Relaxed structures: MnCoSb2As2

Hydrostatic pressure was applied to MnCoSb2As2. The atoms and the lattice relaxed at each pressure.

MnCoSb2As2 (Pm), at 4 GPa, spin-polarized, relaxed in PBE (VASP):
{"group": "Pm", "cell": {"a": 5.518, "b": 3.069, "c": 6.222, "beta": 90.05}, "sites": [["As", "1a", 0.8099, 0, 0.6462], ["As", "1b", 0.3023, 0.5, 0.8566], ["Co", "1a", 0.012, 0, 0.9817], ["Mn", "1b", 0.512, 0.5, 0.5201], ["Sb", "1a", 0.1807, 0, 0.3619], ["Sb", "1b", 0.6831, 0.5, 0.1335]]}

MnCoSb2As2 (Pm), at 8 GPa, spin-polarized, relaxed in PBE (VASP):
{"group": "Pm", "cell": {"a": 5.486, "b": 3.02, "c": 6.168, "beta": 90.05}, "sites": [["As", "1a", 0.8104, 0, 0.6462], ["As", "1b", 0.3044, 0.5, 0.8557], ["Co", "1a", 0.0118, 0, 0.9819], ["Mn", "1b", 0.5116, 0.5, 0.5196], ["Sb", "1a", 0.1798, 0, 0.3621], ["Sb", "1b", 0.682, 0.5, 0.1346]]}

MnCoSb2As2 (Pm), at 12 GPa, spin-polarized, relaxed in PBE (VASP):
{"group": "Pm", "cell": {"a": 5.457, "b": 2.979, "c": 6.119, "beta": 90.06}, "sites": [["As", "1a", 0.8109, 0, 0.6461], ["As", "1b", 0.3059, 0.5, 0.855], ["Co", "1a", 0.0117, 0, 0.982], ["Mn", "1b", 0.5113, 0.5, 0.5193], ["Sb", "1a", 0.179, 0, 0.3622], ["Sb", "1b", 0.6811, 0.5, 0.1353]]}

MnCoSb2As2 (Pm), at 16 GPa, spin-polarized, relaxed in PBE (VASP):
{"group": "Pm", "cell": {"a": 5.432, "b": 2.943, "c": 6.077, "beta": 90.07}, "sites": [["As", "1a", 0.8113, 0, 0.6461], ["As", "1b", 0.3075, 0.5, 0.8544], ["Co", "1a", 0.0115, 0, 0.9821], ["Mn", "1b", 0.5111, 0.5, 0.519], ["Sb", "1a", 0.1783, 0, 0.3624], ["Sb", "1b", 0.6803, 0.5, 0.1361]]}
